Relaxed structures: TiS2

In TiS2, one Ti atom in 9 was replaced by Co, Zn or Pt. All runs used one cell of 27 atoms, in which the atoms and the lattice relaxed.

Co substituting for Ti in TiS2 (P-3m1), 1 in 9, relaxed in r2SCAN+rVV10:
{"group": "R-3m", "cell": {"a": 10.147, "c": 17.021}, "sites": [["Co", "3a", 0, 0, 0], ["S", "18h", 0.1059, 0.2118, 0.0805], ["S", "18h", 0.1097, 0.5548, 0.0834], ["S", "18h", 0.1109, 0.2218, 0.7492], ["Ti", "6c", 0, 0, 0.3358], ["Ti", "18f", 0, 0.3291, 0]]}

Co substituting for Ti in TiS2 (P-3m1), 1 in 9, relaxed in rVV10:
{"group": "R-3m", "cell": {"a": 10.245, "c": 17.017}, "sites": [["Co", "3a", 0, 0, 0], ["S", "18h", 0.1063, 0.2126, 0.082], ["S", "18h", 0.1097, 0.5548, 0.0843], ["S", "18h", 0.111, 0.2219, 0.7502], ["Ti", "6c", 0, 0, 0.336], ["Ti", "18f", 0, 0.3288, 0]]}

Zn substituting for Ti in TiS2 (P-3m1), 1 in 9, relaxed in r2SCAN+rVV10:
{"group": "R-3m", "cell": {"a": 10.252, "c": 16.975}, "sites": [["S", "18h", 0.1031, 0.5515, 0.7499], ["S", "18h", 0.1106, 0.2211, 0.4157], ["S", "18h", 0.111, 0.2221, 0.7498], ["Ti", "6c", 0, 0, 0.3337], ["Ti", "18f", 0, 0.3305, 0], ["Zn", "3a", 0, 0, 0]]}

Zn substituting for Ti in TiS2 (P-3m1), 1 in 9, relaxed in rVV10:
{"group": "R-3m", "cell": {"a": 10.365, "c": 16.954}, "sites": [["S", "18h", 0.1017, 0.5509, 0.7511], ["S", "18h", 0.1105, 0.221, 0.4165], ["S", "18h", 0.1111, 0.2221, 0.7508], ["Ti", "6c", 0, 0, 0.3337], ["Ti", "18f", 0, 0.3306, 0], ["Zn", "3a", 0, 0, 0]]}

Pt substituting for Ti in TiS2 (P-3m1), 1 in 9, relaxed in r2SCAN+rVV10:
{"group": "R-3m", "cell": {"a": 10.222, "c": 17.3}, "sites": [["Pt", "3a", 0, 0, 0], ["S", "18h", 0.1103, 0.2205, 0.0817], ["S", "18h", 0.1105, 0.5552, 0.4146], ["S", "18h", 0.1109, 0.2219, 0.4147], ["Ti", "6c", 0, 0, 0.3325], ["Ti", "18f", 0, 0.3331, 0]]}

Pt substituting for Ti in TiS2 (P-3m1), 1 in 9, relaxed in rVV10:
{"group": "R-3m", "cell": {"a": 10.324, "c": 17.203}, "sites": [["Pt", "3a", 0, 0, 0], ["S", "18h", 0.1102, 0.5551, 0.4162], ["S", "18h", 0.1108, 0.2215, 0.4158], ["S", "18h", 0.1109, 0.5555, 0.7501], ["Ti", "6c", 0, 0, 0.3318], ["Ti", "18f", 0, 0.3334, 0]]}
